InPbI2Br (Cm)

InPbI2Br was derived from InSnI3 (C2/m) by replacing 33.3% of the I by Br in an ordered pattern, then replacing Sn by Pb.

We optimised the atoms and lattice with plane-wave r2SCAN in our DFT code, keeping the symmetry. We then ran the hybrid HSE06 (VASP) on the result. For comparison we relaxed it with PBEsol (our DFT code).

Computing times, on virtual CPUs of a shared AMD EPYC server
Method | k-points | One run
r2SCAN (our DFT code) | 6×6×2 | 2.2 min on 1 CPU
PBEsol (our DFT code) | 6×6×2 | 83 s on 1 CPU
v2-sregTM (VASP) | 6×6×2 | not given
r2SCAN+rVV10+SOC (our DFT code) | 6×6×2 | 67 s on 6 CPUs
B1WC (VASP) | 4×4×1 | not given
HSE06 (VASP) | 4×4×1 | not given
One run is the wall time to compute the 10-atom cell from scratch, at fixed geometry with those k-points, plus any analysis of its bands, orbitals and charges, which differs between methods.

Spin-orbit coupling is left out of the properties listed below, though the crystal holds I and Pb. The formation energy's elemental references include the Br2 molecule and the I2 molecule.

The crystal is monoclinic (Cm). Its primitive cell in JSON:
{"lattice_angstrom": [[7.5393, -2.3185, 0.007], [7.5393, 2.3185, 0.007], [-3.3319, 0.0, 11.9746]], "species": ["In", "In", "Pb", "Pb", "Br", "Br", "I", "I", "I", "I"], "fractional": [[0.9996, 0.9996, 0.3694], [0.9938, 0.9938, 0.6468], [0.2335, 0.2335, 0.1671], [0.7608, 0.7608, 0.8328], [0.1414, 0.1414, 0.8832], [0.3566, 0.3566, 0.3865], [0.8661, 0.8661, 0.1049], [0.641, 0.641, 0.5878], [0.3992, 0.3992, 0.7945], [0.6078, 0.6078, 0.2271]]}

At 0 K, r2SCAN finds a vibration that is very soft or unstable.

Property | Method and value
Band gap (eV) | r2SCAN gives 1.90, HSE06 gives 2.16, PBEsol gives 1.37
Formation energy (eV/atom) | r2SCAN gives −0.872, PBEsol gives −0.764
Volume per atom (Å³) | r2SCAN gives 41.87, PBEsol gives 39.07
Bulk modulus (GPa) | PBEsol gives 11

In r2SCAN the gap is direct; the valence edge is mainly I p and In s.